Relaxed structures: Zn7S6Se

One point defect at a time was put into Zn7S6Se: S vacancy (site 2 of 6); S vacancy (site 4 of 6). The perfect cell has 42 atoms. Its lattice was held, and the atoms relaxed.

Zn7S6Se (R3m), relaxed in HSE06:
{"group": "R3m", "cell": {"a": 3.862, "c": 66.368}, "sites": [["S", "3a", 0, 0, 0.0609], ["S", "3a", 0, 0, 0.155], ["S", "3a", 0, 0, 0.2492], ["S", "3a", 0, 0, 0.4412], ["S", "3a", 0, 0, 0.5354], ["S", "3a", 0, 0, 0.9629], ["Se", "3a", 0, 0, 0.6788], ["Zn", "3a", 0, 0, 0.0963], ["Zn", "3a", 0, 0, 0.1905], ["Zn", "3a", 0, 0, 0.2847], ["Zn", "3a", 0, 0, 0.4767], ["Zn", "3a", 0, 0, 0.5709], ["Zn", "3a", 0, 0, 0.716], ["Zn", "3a", 0, 0, 0.9982]]}

Zn7S6Se (R3m), relaxed in r2SCAN+D3(BJ)-ATM:
{"group": "R3m", "cell": {"a": 3.821, "c": 65.733}, "sites": [["S", "3a", 0, 0, 0.0609], ["S", "3a", 0, 0, 0.155], ["S", "3a", 0, 0, 0.2492], ["S", "3a", 0, 0, 0.4412], ["S", "3a", 0, 0, 0.5354], ["S", "3a", 0, 0, 0.9628], ["Se", "3a", 0, 0, 0.6788], ["Zn", "3a", 0, 0, 0.0963], ["Zn", "3a", 0, 0, 0.1904], ["Zn", "3a", 0, 0, 0.2846], ["Zn", "3a", 0, 0, 0.4767], ["Zn", "3a", 0, 0, 0.5709], ["Zn", "3a", 0, 0, 0.716], ["Zn", "3a", 0, 0, 0.9981]]}

A neutral S vacancy (site 2 of 6) in Zn7S6Se (R3m), 42-atom cell, relaxed in HSE06:
41
Lattice="-5.7932 3.3447 0 5.7932 3.3447 0 1.9311 -1.1149 -22.1225" pbc="T T T"
Zn 1.882 5.541 -21.956
Zn 3.789 2.14 -21.9
Zn -0.11 2.204 -21.898
S 1.858 5.528 -19.609
S 3.761 2.09 -19.54
S -0.169 2.206 -19.538
Zn 1.828 3.289 -18.904
Zn 5.697 3.276 -18.905
Zn -2.105 3.241 -18.449
S 0.009 0.082 -16.559
S 2.012 3.301 -16.559
Zn 2.241 0.87 -16.005
Zn -1.981 1.484 -15.999
Zn 0.352 4.656 -15.71
S 2.044 1.123 -13.583
S -1.861 1.197 -13.581
S 0.061 4.487 -13.444
Zn 0.077 0.082 -12.764
Zn 2.046 3.358 -12.764
Zn -1.9 3.356 -12.672
S 0.047 0.031 -10.384
S 1.987 3.359 -10.384
S -1.886 3.364 -10.328
Zn -1.886 1.123 -9.557
Zn 1.967 1.139 -9.558
Zn 0.058 4.487 -9.578
S -1.92 1.111 -7.192
S 1.938 1.116 -7.194
S 0.015 4.463 -7.205
Zn 0.009 -0.003 -6.392
Zn -1.921 3.344 -6.408
Zn 1.936 3.344 -6.398
S -1.958 3.324 -4.042
S 1.903 3.323 -4.035
S 5.77 3.325 -4.027
Zn -0.033 2.213 -3.235
Zn 3.831 2.205 -3.243
Zn 1.906 5.548 -3.235
Se 3.799 2.188 -0.76
Se -0.094 2.205 -0.75
Se 1.867 5.5 -0.75

A neutral S vacancy (site 2 of 6) in Zn7S6Se (R3m), 42-atom cell, relaxed in PBEsol:
41
Lattice="-5.7177 3.3011 0 5.7177 3.3011 0 1.9059 -1.1004 -21.8616" pbc="T T T"
Zn 1.86 5.469 -21.68
Zn 3.735 2.1 -21.618
Zn -0.121 2.177 -21.616
S 1.837 5.456 -19.364
S 3.703 2.04 -19.289
S -0.188 2.179 -19.287
Zn 1.795 3.241 -18.681
Zn 5.614 3.226 -18.681
Zn -2.09 3.19 -18.162
S 0.012 0.097 -16.365
S 2.001 3.253 -16.365
Zn 2.239 0.837 -15.842
Zn -1.961 1.509 -15.841
Zn 0.352 4.598 -15.532
S 2.027 1.11 -13.448
S -1.832 1.19 -13.448
S 0.059 4.429 -13.287
Zn 0.08 0.088 -12.633
Zn 2.027 3.317 -12.632
Zn -1.874 3.313 -12.522
S 0.048 0.035 -10.278
S 1.966 3.316 -10.277
S -1.86 3.321 -10.208
Zn 0.063 4.432 -9.474
Zn -1.858 1.107 -9.448
Zn 1.941 1.128 -9.45
S -1.894 1.095 -7.111
S 1.912 1.102 -7.113
S 0.016 4.406 -7.127
Zn 0.01 -0.003 -6.314
Zn -1.895 3.301 -6.334
Zn 1.911 3.301 -6.322
S -1.934 3.28 -3.996
S 1.877 3.278 -3.988
S 5.694 3.281 -3.978
Zn -0.035 2.184 -3.193
Zn 3.781 2.175 -3.202
Zn 1.881 5.474 -3.193
Se -0.103 2.177 -0.734
Se 3.749 2.158 -0.747
Se 1.84 5.417 -0.735

A neutral S vacancy (site 2 of 6) in Zn7S6Se (R3m), 42-atom cell, relaxed in r2SCAN:
41
Lattice="-5.7507 3.3201 0 5.7507 3.3201 0 1.9169 -1.1067 -22.0098" pbc="T T T"
Zn 3.757 2.116 -21.775
Zn -0.118 2.187 -21.773
Zn 1.867 5.499 -21.834
S 1.844 5.486 -19.504
S 3.726 2.059 -19.43
S -0.183 2.189 -19.429
Zn 5.648 3.246 -18.811
Zn 1.806 3.26 -18.81
Zn -2.102 3.208 -18.301
S 0.011 0.087 -16.479
S 2.004 3.276 -16.479
Zn 2.247 0.845 -15.944
Zn -1.973 1.511 -15.943
Zn 0.363 4.63 -15.629
S 2.037 1.116 -13.531
S -1.843 1.196 -13.531
S 0.062 4.456 -13.379
Zn 0.08 0.089 -12.71
Zn 2.039 3.335 -12.709
Zn -1.884 3.333 -12.606
S 0.049 0.035 -10.342
S -1.869 3.341 -10.279
S 1.977 3.336 -10.341
Zn -1.868 1.115 -9.509
Zn 1.954 1.134 -9.51
Zn 0.063 4.457 -9.533
S -1.905 1.102 -7.158
S 1.924 1.109 -7.16
S 0.016 4.431 -7.173
Zn 0.01 -0.003 -6.356
Zn -1.906 3.32 -6.374
Zn 1.922 3.32 -6.362
S -1.946 3.298 -4.021
S 1.887 3.296 -4.014
S 5.726 3.299 -4.005
Zn -0.035 2.195 -3.213
Zn 3.801 2.188 -3.222
Zn 1.891 5.505 -3.214
Se 3.768 2.169 -0.753
Se -0.1 2.187 -0.741
Se 1.849 5.452 -0.742

A neutral S vacancy (site 2 of 6) in Zn7S6Se (R3m), 42-atom cell, relaxed in r2SCAN+D3(BJ)-ATM:
41
Lattice="-5.7314 3.309 0 5.7314 3.309 0 1.9105 -1.103 -21.9111" pbc="T T T"
Zn 3.746 2.107 -21.672
Zn -0.118 2.182 -21.67
Zn 1.865 5.482 -21.732
S 1.845 5.471 -19.411
S 3.715 2.047 -19.337
S -0.185 2.185 -19.336
Zn 1.802 3.25 -18.727
Zn 5.631 3.235 -18.727
Zn -2.09 3.2 -18.198
S 0.012 0.091 -16.403
S 2 3.265 -16.403
Zn 2.249 0.84 -15.877
Zn -1.964 1.518 -15.877
Zn 0.345 4.605 -15.57
S 2.03 1.111 -13.476
S -1.839 1.193 -13.476
S 0.056 4.438 -13.323
Zn 0.077 0.087 -12.661
Zn 2.03 3.323 -12.66
Zn -1.88 3.32 -12.548
S 0.047 0.034 -10.301
S 1.969 3.324 -10.3
S -1.865 3.329 -10.231
Zn -1.864 1.109 -9.468
Zn 1.944 1.13 -9.47
Zn 0.062 4.443 -9.493
S -1.899 1.098 -7.126
S 1.917 1.105 -7.128
S 0.015 4.417 -7.142
Zn 0.009 -0.004 -6.327
Zn -1.9 3.309 -6.347
Zn 1.915 3.309 -6.334
S -1.939 3.288 -4.003
S 1.881 3.285 -3.995
S 5.708 3.288 -3.986
Zn -0.035 2.189 -3.197
Zn 3.79 2.18 -3.207
Zn 1.886 5.487 -3.198
Se -0.1 2.181 -0.736
Se 3.758 2.163 -0.748
Se 1.845 5.433 -0.736

A neutral S vacancy (site 4 of 6) in Zn7S6Se (R3m), 42-atom cell, relaxed in HSE06:
41
Lattice="-5.7932 3.3447 0 5.7932 3.3447 0 1.9311 -1.1149 -22.1225" pbc="T T T"
Zn -0.005 2.229 -21.998
Zn 3.855 2.238 -21.986
Zn 1.922 5.575 -21.987
S -0.034 2.208 -19.638
S 3.821 2.222 -19.631
S 1.889 5.557 -19.632
Zn -1.968 3.328 -18.863
Zn 1.884 3.329 -18.824
Zn 5.752 3.324 -18.823
S -1.998 3.312 -16.507
S 1.852 3.315 -16.452
S 5.723 3.302 -16.451
Zn 1.881 1.068 -15.683
Zn 3.79 4.45 -15.683
Zn -0.104 4.407 -15.636
S 1.875 1.041 -13.319
S -0.187 4.359 -13.254
S 3.764 4.458 -13.319
Zn 1.824 3.303 -12.64
Zn 5.697 3.283 -12.64
Zn -2.12 3.242 -12.165
S -0.015 0.088 -10.292
S 1.994 3.297 -10.292
Zn 2.214 0.871 -9.743
Zn -2.006 1.49 -9.742
Zn 0.326 4.654 -9.456
S 2.03 1.127 -7.319
S -1.877 1.204 -7.319
S 0.046 4.493 -7.185
Zn 0.061 0.087 -6.507
Zn 2.032 3.363 -6.507
Zn -1.911 3.362 -6.413
S 0.035 0.037 -4.127
S -1.893 3.373 -4.07
S 1.976 3.367 -4.127
Zn -3.839 2.25 -3.318
Zn 0.048 2.252 -3.308
Zn 3.9 2.269 -3.307
Se 0.002 2.232 -0.824
Se 3.856 2.236 -0.822
Se 1.923 5.579 -0.83

A neutral S vacancy (site 4 of 6) in Zn7S6Se (R3m), 42-atom cell, relaxed in PBEsol:
41
Lattice="-5.7177 3.3011 0 5.7177 3.3011 0 1.9059 -1.1004 -21.8616" pbc="T T T"
Zn -0.005 2.199 -21.733
Zn 3.804 2.21 -21.717
Zn 1.896 5.501 -21.718
S -0.031 2.178 -19.404
S 3.772 2.195 -19.394
S 1.864 5.484 -19.395
Zn -1.94 3.286 -18.64
Zn 1.859 3.286 -18.589
Zn 5.678 3.281 -18.588
S -1.97 3.27 -16.312
S 1.828 3.273 -16.244
S 5.65 3.258 -16.244
Zn 1.862 1.052 -15.488
Zn 3.742 4.397 -15.488
Zn -0.105 4.347 -15.434
S 1.857 1.017 -13.151
S 3.71 4.41 -13.151
S -0.204 4.29 -13.079
Zn 5.617 3.236 -12.489
Zn 1.794 3.256 -12.489
Zn -2.105 3.192 -11.961
S -0.017 0.102 -10.172
S 1.98 3.246 -10.171
Zn 2.214 0.832 -9.653
Zn -1.989 1.511 -9.653
Zn 0.319 4.593 -9.354
S 2.009 1.111 -7.257
S -1.851 1.194 -7.257
S 0.041 4.431 -7.103
Zn 0.061 0.089 -6.449
Zn 2.008 3.319 -6.45
Zn -1.889 3.317 -6.335
S 0.034 0.038 -4.096
S 1.951 3.322 -4.096
S -1.869 3.328 -4.023
Zn -3.793 2.218 -3.291
Zn 0.05 2.222 -3.278
Zn 3.85 2.242 -3.277
Se 0.003 2.201 -0.82
Se 3.805 2.208 -0.819
Se 1.895 5.506 -0.828

A neutral S vacancy (site 4 of 6) in Zn7S6Se (R3m), 42-atom cell, relaxed in r2SCAN:
41
Lattice="-5.7507 3.3201 0 5.7507 3.3201 0 1.9169 -1.1067 -22.0098" pbc="T T T"
Zn -0.005 2.212 -21.883
Zn 3.827 2.223 -21.869
Zn 1.908 5.534 -21.87
S -0.034 2.19 -19.539
S 3.792 2.206 -19.53
S 1.874 5.515 -19.532
Zn -1.954 3.304 -18.767
Zn 1.868 3.304 -18.721
Zn 5.709 3.299 -18.72
S -1.985 3.287 -16.426
S 1.836 3.29 -16.363
S 5.679 3.275 -16.363
Zn 1.868 1.057 -15.598
Zn 3.76 4.419 -15.598
Zn -0.108 4.371 -15.546
S 1.862 1.025 -13.248
S -0.2 4.318 -13.177
S 3.73 4.429 -13.248
Zn 1.803 3.274 -12.574
Zn 5.649 3.255 -12.575
Zn -2.12 3.209 -12.057
S -0.016 0.093 -10.241
S 1.984 3.269 -10.241
Zn 2.224 0.839 -9.712
Zn -2 1.516 -9.712
Zn 0.335 4.627 -9.404
S 2.021 1.118 -7.296
S -1.86 1.201 -7.296
S 0.046 4.46 -7.149
Zn 0.063 0.092 -6.482
Zn 2.022 3.339 -6.482
Zn -1.897 3.338 -6.375
S 0.037 0.039 -4.115
S 1.964 3.342 -4.116
S -1.877 3.349 -4.05
Zn -3.811 2.233 -3.305
Zn 0.051 2.237 -3.293
Zn 3.874 2.255 -3.292
Se 0.003 2.215 -0.822
Se 3.828 2.221 -0.821
Se 1.908 5.538 -0.83

A neutral S vacancy (site 4 of 6) in Zn7S6Se (R3m), 42-atom cell, relaxed in r2SCAN+D3(BJ)-ATM:
41
Lattice="-5.7314 3.309 0 5.7314 3.309 0 1.9105 -1.103 -21.9111" pbc="T T T"
Zn -0.005 2.204 -21.785
Zn 3.814 2.216 -21.77
Zn 1.901 5.515 -21.771
S -0.032 2.182 -19.45
S 3.78 2.2 -19.44
S 1.868 5.496 -19.442
Zn -1.946 3.293 -18.684
Zn 1.862 3.293 -18.634
Zn 5.69 3.288 -18.633
S -1.976 3.277 -16.352
S 1.831 3.28 -16.284
S 5.662 3.265 -16.284
Zn 1.865 1.053 -15.525
Zn -0.107 4.357 -15.47
Zn 3.749 4.407 -15.525
S 1.863 1.02 -13.184
S 3.719 4.421 -13.184
S -0.2 4.303 -13.111
Zn 5.631 3.246 -12.518
Zn 1.801 3.263 -12.518
Zn -2.107 3.202 -11.985
S -0.015 0.097 -10.193
S 1.981 3.257 -10.193
Zn 2.226 0.834 -9.672
Zn -1.991 1.521 -9.672
Zn 0.315 4.6 -9.375
S 2.014 1.112 -7.268
S -1.856 1.198 -7.269
S 0.04 4.442 -7.122
Zn 0.06 0.089 -6.461
Zn 2.012 3.326 -6.461
Zn -1.893 3.326 -6.345
S 0.035 0.038 -4.102
S 1.956 3.33 -4.103
S -1.873 3.337 -4.03
Zn -3.801 2.224 -3.294
Zn 0.051 2.228 -3.282
Zn 3.859 2.248 -3.281
Se 0.003 2.207 -0.821
Se 3.814 2.213 -0.819
Se 1.9 5.519 -0.829
